Crystal record: Pt6AlIn (Fm-3m)

Pt6AlIn was built from Pd3In (Pm-3m) by making a 1 + 1 superlattice of In and Al (111) planes, then replacing Pd by Pt.

Structure relaxed by r2SCAN in our DFT code. Relaxed separately: the hybrid HSE06 (our DFT code), PBEsol (our DFT code) and the machine-learned potential SevenNet-0.

Computing times, on virtual CPUs of a shared AMD EPYC server
Method | k-points | One run
r2SCAN (our DFT code) | 8×8×8 | 36 s on 1 CPU
PBEsol (our DFT code) | 8×8×8 | 20 s on 1 CPU
r2SCAN+D3(BJ) (our DFT code) | 8×8×8 | 23 s on 1 CPU
SCAN+rVV10 (VASP) | 8×8×8 | not given
HSE06 (our DFT code) | 7×7×7 | 27 s on 8 CPUs
SevenNet-0 | n/a | under 1 s on 1 CPU
One run is the wall time to compute the 8-atom cell from scratch, at fixed geometry with those k-points, plus any analysis of its bands, orbitals and charges, which differs between methods.

HSE06 tends to make a metal's bands too wide and its moments too large, so a GGA is often nearer to measurement. The density of states is a broadened average over interpolated bands, and can be 20% or more from the value at the Fermi level itself.

The crystal is cubic, Fm-3m (No. 225), with a = 7.910 Å. Its sites are Pt 24d (0, 1/4, 1/4); Al 4a (0, 0, 0); In 4b (0, 0, 1/2).

Property | r2SCAN | HSE06 | PBEsol | SevenNet-0
Formation energy (eV/atom) | −0.554 | −0.656 | −0.517 | −0.521
Volume per atom (Å³) | 15.47 | 15.36 | 15.25 | 15.92
Bulk modulus (GPa) | 233 | 234 | 240 | 221
Density of states within 0.4 eV of E_F (states/eV per atom) | 0.61 | 0.52 | 0.62 | n/a
Shear modulus (GPa) | 84 | 80 | 91 | 48
Debye temperature from elasticity (K) | 294 | 287 | 304 | 224

It has no band gap in r2SCAN, and the states at the Fermi level are mainly Pt d. It has none in HSE06 either.

At 0 K, PBEsol finds no imaginary vibration at the zone centre.